Monoclinic KAgSb2S4 from first principles

This crystal was derived from KSbS2 (C2/c) by replacing 50% of the K by Ag in an ordered pattern.

Our DFT code relaxed the cell in PBEsol, with our DFT code's soft PAW datasets, plane waves to 420 eV, Gaussian smearing of 0.02 eV. That geometry also served for the hybrid HSE06 (VASP). A copy was also relaxed with the machine-learned potential MACE-MPA-0.

Computing times, on virtual CPUs of a shared Intel Xeon (Granite Rapids) server
Method | k-points | One run
PBEsol (our DFT code) | 5×5×5 | 97 s on 1 CPU
r2SCAN (our DFT code) | 5×5×5 | 67 s on 1 CPU
HSE06 (VASP) | 3×3×3 | not given
MACE-MPA-0 | n/a | under 1 s on 1 CPU
One run is the wall time to compute the 8-atom cell from scratch, at fixed geometry with those k-points, plus any analysis of its bands, orbitals and charges, which differs between methods.

An atom moved by 0.8 Å as the cell relaxed, so its bonds may not be those that it was built with. The formation energy's elemental references include the S8 molecule. In PBEsol, the conduction edge lies off the points of symmetry and was only roughly located, which at times puts the electron mass 10% or more off.

{"space_group": "C2 (No. 5)", "abc_angstrom": [8.191, 8.989, 6.772], "angles": [90, 123.57, 90], "sites": [["S", "4c", 0.272, 0.0903, 0.0074], ["S", "4c", 0.2172, 0.44, 0.4787], ["Ag", "2b", 0, 0.0493, 0.5], ["K", "2a", 0, 0.8557, 0], ["Sb", "2a", 0, 0.4154, 0], ["Sb", "2b", 0, 0.6189, 0.5]]}

K has 6 S at 3.05 to 3.06 Å; Ag has 4 S at 2.45 to 2.90 Å; Sb has 4 S at 2.46 to 2.79 Å.

Property | Method and value
Band gap (eV) | PBEsol gives 0.65, HSE06 gives 1.39
Formation energy (eV/atom) | PBEsol gives −0.433, MACE-MPA-0 gives −0.446
Volume per atom (Å³) | PBEsol gives 25.96, MACE-MPA-0 gives 29.55
Harmonic-mean electron mass (m_e) | PBEsol gives 0.321
Harmonic-mean hole mass (m_e) | PBEsol gives 0.36

In PBEsol the gap is nearly direct; the valence edge is mainly S p. PBE in the program VASP disagrees on the harmonic-mean hole mass, giving 0.57 m_e.

At 0 K, PBEsol finds it unstable, with imaginary vibration at the zone centre (down to 38i cm⁻¹).